Computed properties of SnSiO3 (Cmcm)

SnSiO3 was derived from MgSiO3 (Cmcm) by replacing Mg by Sn.

Method
r2SCAN: meta-GGA DFT (VASP), gave the structure
HSE06: hybrid DFT (VASP), at the r2SCAN geometry
PBEsol: plane-wave DFT (VASP), relaxed for itself

Computing times, on virtual CPUs of a shared Intel Xeon server
Method | k-points | One run
r2SCAN (VASP) | 10×10×4 | not given
PBEsol (VASP) | 10×10×4 | not given
r2SCAN+D3(BJ) (GPAW) | 10×10×4 | 10 min on 8 CPUs
MGGAC (VASP) | 10×10×4 | not given
HSE06 (VASP) | 6×6×3 | not given
One run is the wall time to compute the 10-atom cell from scratch, at fixed geometry with those k-points, plus any analysis of its bands, orbitals and charges, which differs between methods. Semilocal runs correct the energies, forces and stresses of HSE06 (VASP) for a coarse k-mesh, and a single run's time leaves them out.

The cell's proportions changed by 24% as it relaxed. A machine-learned potential finds that this structure, once disturbed, distorts and gains at least 42 meV per atom. Optical values are for the mean permittivity over polarisations, from direct transitions, broadened by 0.1 eV or more, and lack excitons, local fields and phonons. They have a k-mesh of their own (22×22×10), which can leave them a few per cent off. For HSE06 they come from the transitions of r2SCAN, all moved by the difference between the direct gaps, which can jump by a few tenths of an eV where that gap changes its k-point or its bands. The onset of absorption is not the band gap. In tests on known crystals, it was typically 23% too low in PBEsol and 8% too low in r2SCAN, but 9% too high with the hybrid HSE06. In tests on transparent crystals, the index at 589 nm was typically 11% too high in PBEsol and 6% too high in r2SCAN, and 3 or 4% off with the hybrid HSE06. The HSE06 k-mesh is coarse, which can put its gap about 0.05 eV off.

Structure
The crystal is orthorhombic (Cmcm). Its primitive cell in extended XYZ format, in Å:
10
Lattice="1.3727 -6.1075 0 1.3727 6.1075 0 0 0 6.9952" pbc="T T T"
O 1.373 5.754 1.749
O 1.373 -5.754 5.246
O 1.373 -1.182 3.646
O 1.373 1.182 3.349
O 1.373 1.182 0.148
O 1.373 -1.182 6.847
Sn 1.373 -2.236 1.749
Sn 1.373 2.236 5.246
Si 0 0 0
Si 0 0 3.498

Si has 6 O at 1.78 to 1.82 Å; Sn has 4 O at 2.17 to 2.33 Å.

Properties
Property | r2SCAN | HSE06 | PBEsol
Band gap (eV) | 0.20 | 0.46 | 0.05
Formation energy (eV/atom) | −2.038 | n/a | −2.002
Volume per atom (Å³) | 11.73 | n/a | 11.36
Onset of strong absorption (10 per μm), in eV | 0.31 | 0.55 | 0.22
Reflectance at 589 nm (%) | 3.2 | 13.0 | 8.6
Refractive index at 589 nm | 1.37 | 0.85 | 1.80

The r2SCAN gap is so narrow that the bands may be crossed or inverted. MGGAC in the program VASP disagrees on the band gap, giving 0.76 eV.

Stability
At 0 K, PBEsol finds it unstable against strain.